Crystal record: CsCrTe2 (R3m)

The starting structure is a calculated one, made by putting other elements into a structure from the Materials Project or the Crystallography Open Database and relaxing it with the learned potential PET-OMat.

VASP relaxed the cell in PBEsol, with PBE PAW potentials (Cr_pv, Te, Cs_sv), a 500 eV cutoff, Gaussian smearing of 0.02 eV. That geometry also served for the hybrid HSE06 (VASP). A copy was also relaxed with the machine-learned potential MACE-MPA-0.

Computing times, on virtual CPUs of a shared Intel Xeon server
Method | k-points | One run
PBEsol (VASP) | 8×8×8 | not given
MGGAC (VASP) | 8×8×8 | not given
SCAN (GPAW) | 8×8×8 | 12 min on 8 CPUs
MN15 (VASP) | 4×4×4 | not given
HSE06 (VASP) | 4×4×4 | not given
MACE-MPA-0 | n/a | under 1 s on 1 CPU
PBEsol+DMFT (w2dynamics) | 10×10×10 | not given
One run is the wall time to compute the 4-atom cell from scratch, at fixed geometry with those k-points, plus any analysis of its bands, orbitals and charges, which differs between methods. DMFT's k-points and times are for primitive cells, which can have fewer atoms, and one run covers its bands and all the iterations of its loop.

Spin-orbit coupling is left out of the properties listed below, though the crystal holds Te. Bulk CsCrTe2 was computed with parallel spins. At its relaxed geometry under PBEsol, the lower of two antiparallel starts ends within 15 meV per magnetic atom, so the true order is left open.

data_CsCrTe2
_symmetry_space_group_name_H-M 'R3m'
_symmetry_Int_Tables_number 160
_cell_length_a 4.126
_cell_length_b 4.126
_cell_length_c 25.301
_cell_angle_alpha 90
_cell_angle_beta 90
_cell_angle_gamma 120
loop_
_atom_site_label
_atom_site_fract_x
_atom_site_fract_y
_atom_site_fract_z
Cr1 0 0 0.8321
Te1 0 0 0.4445
Te2 0 0 0.2203
Cs1 0 0 0.0002

Band gap (eV): PBEsol gives 0.59, HSE06 gives 1.02
Formation energy (eV/atom): PBEsol gives −0.490, MACE-MPA-0 gives −0.536
Spin moment per atom (μB): PBEsol gives 0.75, HSE06 gives 0.75
Volume per atom (Å³): PBEsol gives 31.08, MACE-MPA-0 gives 33.65

In PBEsol the valence edge is mainly Te p; the conduction edge is mainly Cr d. MN15 typically makes a semiconductor's gap 1.1 eV too wide. The hybrid MN15 in the program VASP disagrees on the band gap, giving 1.65 eV. SCAN in the program GPAW disagrees on the formation energy, giving −0.733 eV/atom. Dynamical mean-field theory (PBEsol+DMFT in w2dynamics; U = 4.5 eV and J = 0.7 eV on Cr d; a static U of 2 eV on Te p) describes the paramagnet at 600 K. Such results depend on U and J, and a gap is typically 0.6 eV off. The paramagnet is an insulator, whose states are 18% Cr d just below the gap and 42% just above. It has a gap of about 0.8 eV and unscreened d moments of up to 3.4 μB.

At 0 K, PBEsol finds no imaginary vibration at the zone centre.